Relaxed structures: NiAl

Biaxial strain was applied to NiAl in the (111) plane. Positive strain is tensile. The atoms and the rest of the lattice relaxed, so that the only stress is the imposed one.

NiAl (Pm-3m), -1.5% biaxial strain in the (111) plane, relaxed in PBE (VASP):
{"group": "R-3m", "cell": {"a": 4.028, "c": 5.048}, "sites": [["Al", "3a", 0, 0, 0], ["Ni", "3b", 0, 0, 0.5]]}

NiAl (Pm-3m), -0.75% biaxial strain in the (111) plane, relaxed in PBE (VASP):
{"group": "R-3m", "cell": {"a": 4.059, "c": 5.028}, "sites": [["Al", "3a", 0, 0, 0], ["Ni", "3b", 0, 0, 0.5]]}

NiAl (Pm-3m), +0.75% biaxial strain in the (111) plane, relaxed in PBE (VASP):
{"group": "R-3m", "cell": {"a": 4.12, "c": 4.991}, "sites": [["Al", "3a", 0, 0, 0], ["Ni", "3b", 0, 0, 0.5]]}

NiAl (Pm-3m), +1.5% biaxial strain in the (111) plane, other dimensions held, relaxed in PBE (VASP):
{"group": "R-3m", "cell": {"a": 4.151, "c": 5.009}, "sites": [["Al", "3a", 0, 0, 0], ["Ni", "3b", 0, 0, 0.5]]}
